Computed properties of Pb4H6Cl10Si4 (P-1)

Pb4H6Cl10Si4 was built from C4H6Cl10Si4 (P-1) by replacing C by Pb.

Structure relaxed by HSE06+D3 in the program VASP. Relaxed separately: r2SCAN+D3(BJ) (our DFT code) and the machine-learned potential PET-OMat-S+D3(BJ).

Computing times, on virtual CPUs of a shared AMD EPYC server
Method | k-points | One run
HSE06+D3 (VASP) | 3×2×2 | not given
r2SCAN+D3(BJ) (our DFT code) | 3×2×2 | 83 s on 1 CPU
GLLB-SC (GPAW) | 3×2×2 | not given
HLE17 (VASP) | 3×2×2 | not given
HSEsol (VASP) | 2×1×1 | not given
PET-OMat-S+D3(BJ) | n/a | under 1 s on 1 CPU
One run is the wall time to compute the 24-atom cell from scratch, at fixed geometry with those k-points, plus any analysis of its bands, orbitals and charges, which differs between methods. Semilocal runs correct the energies, forces and stresses of HSE06+D3 (VASP) for a coarse k-mesh, and a single run's time leaves them out.

An atom moved by 1.6 Å as the cell relaxed, so its bonds may not be those that it was built with. The cell's proportions changed by 82% as it relaxed. Spin-orbit coupling is left out of the properties listed below, though the crystal holds Pb. HSE06+D3 (VASP): In tests on layered crystals, this functional mostly had a layer's own lattice within 1%, but put the layers 2 to 3% too far apart. The HSE06+D3 k-mesh is coarse, which can put its gap about 0.05 eV off.

Band gap (eV): HSE06+D3 gives 3.16, r2SCAN+D3(BJ) gives 2.45
Formation energy (eV/atom): r2SCAN+D3(BJ) gives −0.503, PET-OMat-S+D3(BJ) gives −0.525
Volume per atom (Å³): HSE06+D3 gives 27.87, r2SCAN+D3(BJ) gives 25.61, PET-OMat-S+D3(BJ) gives 25.69
Bulk modulus (GPa): PET-OMat-S+D3(BJ) gives 7

In HSE06+D3 the valence edge is mainly Pb p and Cl p.

At 0 K, rVV10 in our DFT code finds no imaginary vibration at the zone centre.

data_Pb4H6Cl10Si4
_symmetry_space_group_name_H-M 'P-1'
_symmetry_Int_Tables_number 2
_cell_length_a 6.984
_cell_length_b 9.768
_cell_length_c 10.147
_cell_angle_alpha 89.41
_cell_angle_beta 75.7
_cell_angle_gamma 85.92
loop_
_atom_site_label
_atom_site_fract_x
_atom_site_fract_y
_atom_site_fract_z
H1 0.0346 0.6466 0.4748
H2 0.4681 0.0884 0.6574
H3 0.3146 0.1829 0.4331
Pb1 0.1922 0.6724 0.5826
Pb2 0.4285 0.2322 0.5594
Si1 0.2454 0.4419 0.7121
Si2 0.9877 0.1491 0.2265
Cl1 0.5629 0.516 0.1707
Cl2 0.0153 0.6101 0.1608
Cl3 0.2434 0.2127 0.1053
Cl4 0.7944 0.1166 0.1105
Cl5 0.0576 0.9634 0.3053